Relaxed structures: Si4GeC3

Biaxial strain was applied to Si4GeC3 in the (001) plane. Positive strain is tensile. The atoms and the rest of the lattice relaxed, so that the only stress is the imposed one.

Si4GeC3 (P-43m), -1% biaxial strain in the (001) plane, relaxed in PBE (VASP):
{"group": "P-42m", "cell": {"a": 4.639, "c": 4.719}, "sites": [["C", "1d", 0.5, 0.5, 0], ["C", "2f", 0, 0.5, 0.5], ["Ge", "1a", 0, 0, 0], ["Si", "4n", 0.2732, 0.2732, 0.7266]]}

Si4GeC3 (P-43m), -2% biaxial strain in the (001) plane, relaxed in PBE (VASP):
{"group": "P-42m", "cell": {"a": 4.592, "c": 4.752}, "sites": [["C", "1d", 0.5, 0.5, 0], ["C", "2f", 0, 0.5, 0.5], ["Ge", "1a", 0, 0, 0], ["Si", "4n", 0.2734, 0.2734, 0.7264]]}

Si4GeC3 (P-43m), -3% biaxial strain in the (001) plane, relaxed in PBE (VASP):
{"group": "P-42m", "cell": {"a": 4.545, "c": 4.784}, "sites": [["C", "1d", 0.5, 0.5, 0], ["C", "2f", 0, 0.5, 0.5], ["Ge", "1a", 0, 0, 0], ["Si", "4n", 0.2736, 0.2736, 0.7261]]}

Si4GeC3 (P-43m), -3% biaxial strain in the (001) plane, other dimensions held, relaxed in PBE (VASP):
{"group": "P-42m", "cell": {"a": 4.545, "c": 4.686}, "sites": [["C", "1d", 0.5, 0.5, 0], ["C", "2f", 0, 0.5, 0.5], ["Ge", "1a", 0, 0, 0], ["Si", "4n", 0.274, 0.274, 0.7259]]}
